Relaxed structures: MgCdZn2Te4

Films of MgCdZn2Te4 with (010) faces were cut to different thicknesses. Each has the bulk's composition, and bare surfaces. Indices refer to the conventional cell of the ordered crystal (Cm). The in-plane lattice was held at the bulk's, and all atoms relaxed.

The (010) surface of MgCdZn2Te4 (Cm), 4.5 Å film, relaxed in PBE (VASP):
16
Lattice="7.8344 0 0 -2.5445 14.6906 0 0 0 15.2474" pbc="T T F"
Te 6.823 4.577 6.209
Te 4.057 8.354 6.152
Te 1.625 1.135 6.363
Te 1.47 12.194 6.365
Cd 6.399 7.179 7.182
Zn 1.153 3.564 7.286
Mg 3.698 10.835 7.324
Zn 1.174 14.598 7.395
Mg 4.97 3.489 7.924
Zn 2.446 7.253 7.852
Zn -0.119 10.909 7.961
Cd 5.126 14.524 8.065
Te 2.742 4.848 8.882
Te 0.353 8.48 8.884
Te 5.551 11.922 9.038
Te 5.329 1.008 9.096

The (010) surface of MgCdZn2Te4 (Cm), 6.7 Å film, relaxed in PBE (VASP):
24
Lattice="7.8344 0 0 -2.5445 14.6906 0 0 0 17.4947" pbc="T T F"
Te 1.434 1.032 6.281
Te 6.698 4.483 6.298
Te 3.842 8.184 6.352
Te 1.248 12.028 6.383
Cd 6.392 7.186 6.939
Mg 3.703 10.876 6.922
Zn 1.175 3.527 7.039
Zn 1.107 14.561 7.017
Cd 0.256 0.149 8.747
Te 5.305 0.969 8.747
Mg 5.46 3.795 8.747
Te 2.767 4.762 8.747
Zn 2.841 7.52 8.747
Te 0.304 8.49 8.747
Zn 0.291 11.214 8.747
Te 5.489 11.958 8.747
Zn 1.175 3.527 10.456
Zn 1.107 14.561 10.478
Cd 6.392 7.186 10.556
Mg 3.703 10.876 10.573
Te 3.842 8.184 11.143
Te 1.248 12.028 11.112
Te 1.434 1.032 11.214
Te 6.698 4.483 11.197

The (010) surface of MgCdZn2Te4 (Cm), 9.0 Å film, relaxed in PBE (VASP):
32
Lattice="7.8344 0 0 -2.5445 14.6906 0 0 0 19.7421" pbc="T T F"
Te 1.468 1.044 6.243
Te 6.704 4.48 6.206
Te 3.829 8.177 6.286
Te 1.268 12.043 6.373
Cd 6.33 7.139 7.009
Zn 1.119 3.499 7.11
Mg 3.628 10.801 7.119
Zn 1.076 14.54 7.138
Mg 5.363 3.744 8.54
Cd 0.153 0.11 8.574
Zn 2.728 7.417 8.567
Zn 0.205 11.15 8.623
Te 2.693 4.711 8.829
Te 0.242 8.445 8.782
Te 5.461 11.939 8.848
Te 5.242 0.94 8.886
Te 6.733 4.594 10.894
Te 3.97 8.285 10.856
Te 1.421 12.056 10.913
Te 1.515 1.1 10.96
Zn 1.478 3.804 11.119
Zn 4 0.072 11.175
Cd -1.119 7.455 11.168
Mg 4.091 11.089 11.202
Mg 4.9 3.455 12.623
Zn 2.348 7.195 12.605
Zn -0.154 10.844 12.632
Cd 5.058 14.484 12.733
Te 2.54 4.698 13.369
Te 5.101 0.832 13.456
Te 0.195 8.39 13.5
Te 5.431 11.826 13.536

The (010) surface of MgCdZn2Te4 (Cm), 11.2 Å film, relaxed in PBE (VASP):
40
Lattice="7.8344 0 0 -2.5445 14.6906 0 0 0 21.9895" pbc="T T F"
Te 1.427 1.034 6.239
Te 6.658 4.444 6.261
Te 3.788 8.13 6.346
Te 1.218 12.011 6.391
Cd 6.312 7.118 6.988
Mg 3.61 10.788 7.029
Zn 1.103 3.49 7.097
Zn 1.043 14.524 7.081
Cd 0.148 0.104 8.605
Mg 5.357 3.733 8.639
Zn 2.731 7.419 8.68
Te 0.24 8.446 8.723
Zn 0.196 11.149 8.687
Te 5.447 11.931 8.733
Te 5.232 0.923 8.803
Te 2.689 4.708 8.8
Zn 3.959 0.035 10.995
Te 1.472 1.06 10.995
Zn 1.46 3.757 10.995
Te 6.715 4.559 10.995
Cd -1.166 7.431 10.995
Te 3.91 8.25 10.995
Mg 4.032 11.082 10.995
Te 1.349 12.026 10.995
Te 5.232 0.923 13.187
Te 2.689 4.708 13.189
Zn 2.731 7.419 13.309
Te 0.24 8.446 13.267
Zn 0.196 11.149 13.302
Te 5.447 11.931 13.257
Cd 0.148 0.104 13.385
Mg 5.357 3.733 13.351
Zn 1.103 3.49 14.893
Zn 1.043 14.524 14.909
Cd 6.312 7.118 15.002
Mg 3.61 10.788 14.961
Te 3.788 8.13 15.643
Te 1.218 12.011 15.598
Te 6.658 4.444 15.729
Te 1.427 1.034 15.751
